Relaxed structures: Sr2Pd4AuGa3

The amount of Zn in Sr2Pd4AuGa3 was varied, by putting it in place of one Ga atom (5-fold site) in cells of 50 and 20 atoms. In each cell the atoms and the lattice relaxed.

Sr2Pd4AuGa3 (P-4m2), relaxed in HSE06:
{"group": "P-4m2", "cell": {"a": 4.396, "c": 10.6}, "sites": [["Au", "1c", 0.5, 0.5, 0.5], ["Ga", "1d", 0, 0, 0.5], ["Ga", "2g", 0, 0.5, 0.1175], ["Pd", "1a", 0, 0, 0], ["Pd", "1b", 0.5, 0.5, 0], ["Pd", "2g", 0, 0.5, 0.3507], ["Sr", "2g", 0, 0.5, 0.7464]]}

Zn substituting for Ga (5-fold site) in Sr2Pd4AuGa3 (P-4m2), 6.67% Zn, relaxed in r2SCAN:
50
Lattice="-4.3419 -8.7153 0 -8.7271 4.3793 0 0 0 -10.6285" pbc="T T T"
Pd -4.319 -4.396 -10.623
Pd -8.741 -4.302 -10.623
Pd -10.894 -2.159 -10.625
Pd -2.121 -2.189 -10.618
Pd -4.359 0.009 -10.587
Pd -6.597 2.206 -10.618
Ga -6.53 -4.349 -9.407
Ga -6.568 0.031 -9.356
Ga -2.151 -0.013 -9.356
Ga -10.915 -4.338 -9.343
Ga -10.873 0.02 -9.343
Sr -4.356 -2.161 -7.977
Sr -4.362 2.179 -7.977
Sr -4.347 -6.509 -7.933
Sr -8.713 -2.189 -7.933
Sr -8.723 2.198 -7.867
Pd -10.894 -4.343 -6.869
Pd -6.53 -4.349 -6.93
Pd -10.893 0.025 -6.869
Pd -6.553 -0.007 -6.882
Pd -2.166 0.024 -6.882
Ga -4.349 -8.638 -5.316
Au -6.573 -6.503 -5.312
Ga -8.681 -4.421 -5.315
Ga -4.379 -4.277 -5.315
Au -10.894 -2.159 -5.306
Au -6.487 -2.194 -5.312
Au -2.332 -2.162 -5.321
Ga -8.711 -0.06 -5.316
Ga -4.359 0.009 -5.312
Au -6.386 2.18 -5.321
Pd -8.723 2.198 -3.965
Pd -4.366 -6.483 -3.759
Pd -8.695 -2.215 -3.759
Pd -4.398 -2.143 -3.623
Pd -4.321 2.16 -3.623
Sr -10.894 -4.36 -2.719
Sr -6.53 -4.349 -2.65
Sr -2.166 -4.338 -2.719
Sr -6.551 0.027 -2.687
Sr -2.168 -0.01 -2.687
Zn -8.723 2.198 -1.428
Ga -4.324 -6.564 -1.285
Ga -8.736 -2.134 -1.285
Ga -8.721 -6.516 -1.174
Ga -4.34 -2.182 -1.174
Pd -6.493 -6.555 -0.001
Pd -6.567 -2.143 -0.001
Pd -8.727 0.049 -0.018
Pd -8.719 4.348 -0.018

Zn substituting for Ga (5-fold site) in Sr2Pd4AuGa3 (P-4m2), 6.67% Zn, relaxed in PBEsol:
50
Lattice="-4.2873 -8.5833 0 -8.5891 4.2989 0 0 0 -10.6864" pbc="T T T"
Pd -6.422 -6.453 -10.685
Pd -8.604 -4.266 -10.682
Pd -4.269 -4.312 -10.682
Pd -10.731 -2.139 -10.681
Pd -6.451 -2.124 -10.685
Pd -2.104 -2.149 -10.68
Pd -4.293 0.003 -10.657
Pd -6.482 2.155 -10.68
Ga -10.749 -4.289 -9.377
Ga -6.437 -4.289 -9.418
Ga -10.713 0.01 -9.377
Ga -6.458 0.018 -9.379
Ga -2.128 -0.012 -9.379
Sr -4.287 -6.42 -7.981
Sr -8.586 -2.158 -7.981
Sr -4.295 -2.137 -8
Sr -4.291 2.143 -8
Sr -8.588 2.152 -7.918
Pd -6.437 -4.289 -6.958
Pd -10.73 -4.284 -6.918
Pd -10.733 0.005 -6.918
Pd -6.448 -0.011 -6.921
Pd -2.139 0.017 -6.921
Au -2.266 -2.138 -5.354
Au -6.32 2.144 -5.354
Ga -4.288 -8.518 -5.348
Au -6.445 -6.414 -5.339
Ga -8.563 -4.329 -5.342
Ga -4.31 -4.248 -5.342
Au -6.429 -2.164 -5.339
Au -10.731 -2.139 -5.333
Ga -8.585 -0.059 -5.348
Ga -4.293 0.003 -5.337
Pd -8.588 2.152 -3.945
Pd -4.294 -6.401 -3.753
Pd -8.58 -2.177 -3.753
Pd -8.541 -6.452 -3.686
Pd -4.333 -2.126 -3.686
Sr -10.737 -4.306 -2.726
Sr -6.437 -4.289 -2.678
Sr -2.137 -4.271 -2.726
Sr -6.454 0.019 -2.711
Sr -2.132 -0.014 -2.711
Zn -8.588 2.152 -1.437
Ga -4.277 -6.459 -1.296
Ga -8.597 -2.118 -1.296
Ga -4.276 -2.144 -1.242
Ga -4.31 2.15 -1.242
Pd -8.588 0.036 -0.008
Pd -8.587 4.269 -0.008

Zn substituting for Ga (5-fold site) in Sr2Pd4AuGa3 (P-4m2), 6.67% Zn, relaxed in HSE06:
50
Lattice="-4.338 -8.7388 0 -8.7601 4.4114 0 0 0 -10.6922" pbc="T T T"
Pd -4.311 -4.41 -10.689
Pd -8.77 -4.295 -10.689
Pd -2.119 -2.195 -10.677
Pd -10.921 -2.147 -10.68
Pd -6.624 2.229 -10.677
Pd -4.372 0.017 -10.642
Ga -6.541 -4.353 -9.499
Ga -10.943 -4.335 -9.401
Ga -10.899 0.042 -9.401
Ga -6.593 0.048 -9.421
Ga -2.151 -0.014 -9.421
Sr -4.347 -6.519 -7.979
Sr -8.734 -2.187 -7.979
Sr -4.367 -2.16 -8.028
Sr -4.376 2.193 -8.028
Sr -8.752 2.223 -7.893
Pd -6.541 -4.353 -7.015
Pd -2.165 -4.362 -6.918
Pd -10.916 -4.343 -6.918
Pd -6.577 -0.002 -6.938
Pd -2.167 0.036 -6.938
Au -2.367 -2.156 -5.353
Au -6.376 2.19 -5.353
Ga -4.347 -8.647 -5.345
Au -6.586 -6.499 -5.345
Ga -8.684 -4.421 -5.35
Ga -4.398 -4.284 -5.35
Au -6.495 -2.206 -5.345
Au -10.921 -2.147 -5.337
Ga -8.735 -0.058 -5.345
Ga -4.372 0.017 -5.347
Pd -8.752 2.223 -4.02
Pd -4.37 -6.496 -3.764
Pd -8.711 -2.209 -3.764
Pd -4.416 -2.142 -3.607
Pd -4.328 2.176 -3.607
Sr -10.91 -4.358 -2.748
Sr -6.541 -4.353 -2.655
Sr -2.171 -4.347 -2.748
Sr -6.566 0.036 -2.706
Sr -2.178 -0.002 -2.706
Zn -8.752 2.223 -1.455
Ga -4.315 -6.585 -1.284
Ga -8.766 -2.12 -1.284
Ga -8.733 -6.523 -1.153
Ga -4.348 -2.182 -1.153
Pd -6.488 -6.577 -0.003
Pd -6.593 -2.128 -0.003
Pd -8.757 0.067 -0.018
Pd -8.747 4.378 -0.018

Zn substituting for Ga (5-fold site) in Sr2Pd4AuGa3 (P-4m2), 16.7% Zn, relaxed in r2SCAN:
20
Lattice="4.3554 4.3538 0 -4.3554 4.3538 0 0 -4.3538 10.6441" pbc="T T T"
Ga -2.178 4.354 1.273
Ga 2.178 4.354 1.273
Sr 0 2.177 2.628
Sr 0 6.531 2.751
Pd -2.178 4.354 3.754
Pd 2.178 4.354 3.754
Ga 0 0.129 5.326
Au -1.921 2.177 5.331
Au 1.921 2.177 5.331
Ga 0 4.225 5.326
Pd 0 -2.177 6.559
Pd 0 2.177 7.216
Sr -2.178 0 7.946
Sr 2.178 0 7.946
Zn 0 -2.177 9.1
Ga 0 2.177 9.648
Pd 0 -4.252 10.642
Pd -2.072 -2.177 10.642
Pd 2.072 -2.177 10.642
Pd 0 -0.102 10.642

Zn substituting for Ga (5-fold site) in Sr2Pd4AuGa3 (P-4m2), 16.7% Zn, relaxed in PBEsol:
20
Lattice="4.2813 4.2811 0 -4.2813 4.2811 0 0 -4.2811 10.7299" pbc="T T T"
Pd 0 0.095 0
Pd -2.043 2.141 0
Pd 2.043 2.141 0
Pd 0 4.186 0
Ga -2.141 4.281 1.312
Ga 2.141 4.281 1.312
Sr 0 2.141 2.666
Sr 0 6.422 2.774
Pd -2.141 4.281 3.777
Pd 2.141 4.281 3.777
Ga 0 0.111 5.369
Au -1.914 2.141 5.372
Au 1.914 2.141 5.372
Ga 0 4.17 5.369
Pd 0 -2.141 6.653
Pd 0 2.141 7.238
Sr -2.141 0 8.005
Sr 2.141 0 8.005
Zn 0 -2.141 9.172
Ga 0 2.141 9.663

Zn substituting for Ga (5-fold site) in Sr2Pd4AuGa3 (P-4m2), 16.7% Zn, relaxed in HSE06:
20
Lattice="4.3659 4.3665 0 -4.3659 4.3665 0 0 -4.3665 10.7278" pbc="T T T"
Ga -2.183 4.367 1.276
Ga 2.183 4.367 1.276
Sr 0 2.183 2.638
Sr 0 6.55 2.792
Pd -2.183 4.367 3.769
Pd 2.183 4.367 3.769
Ga 0 0.132 5.367
Au -1.888 2.183 5.376
Au 1.888 2.183 5.376
Ga 0 4.234 5.367
Pd 0 -2.183 6.575
Pd 0 2.183 7.331
Sr -2.183 0 8.001
Sr 2.183 0 8.001
Zn 0 -2.183 9.146
Ga 0 2.183 9.773
Pd 0 -4.256 10.724
Pd -2.071 -2.183 10.726
Pd 2.071 -2.183 10.726
Pd 0 -0.11 10.724
